Relaxed structures: TaWS2Se2

Biaxial strain was applied to a sheet of TaWS2Se2 in its plane. Positive strain is tensile. Only the atoms relaxed in the strained cells.

A sheet of TaWS2Se2, +0.5% biaxial strain in its plane, relaxed in PBEsol (GPAW):
6
Lattice="5.7492 0 0 0 3.3107 0 0 0 16.2446" pbc="T T F"
Se 3.814 0 6.542
Se 0.976 1.655 6.512
Ta 0.021 0 8.236
W 2.858 1.655 8.216
S 3.8 0 9.706
S 0.987 1.655 9.736

A sheet of TaWS2Se2, +1% biaxial strain in its plane, relaxed in PBEsol (GPAW):
6
Lattice="5.7778 0 0 0 3.3272 0 0 0 16.2446" pbc="T T F"
Se 3.832 0 6.547
Se 0.981 1.664 6.518
Ta 0.022 0 8.237
W 2.873 1.664 8.216
S 3.819 0 9.7
S 0.992 1.664 9.73

A sheet of TaWS2Se2, +1.5% biaxial strain in its plane, relaxed in PBEsol (GPAW):
6
Lattice="5.8064 0 0 0 3.3437 0 0 0 16.2446" pbc="T T F"
Se 0.986 1.672 6.523
Se 3.851 0 6.553
Ta 0.022 0 8.237
W 2.887 1.672 8.217
S 3.837 0 9.694
S 0.997 1.672 9.724
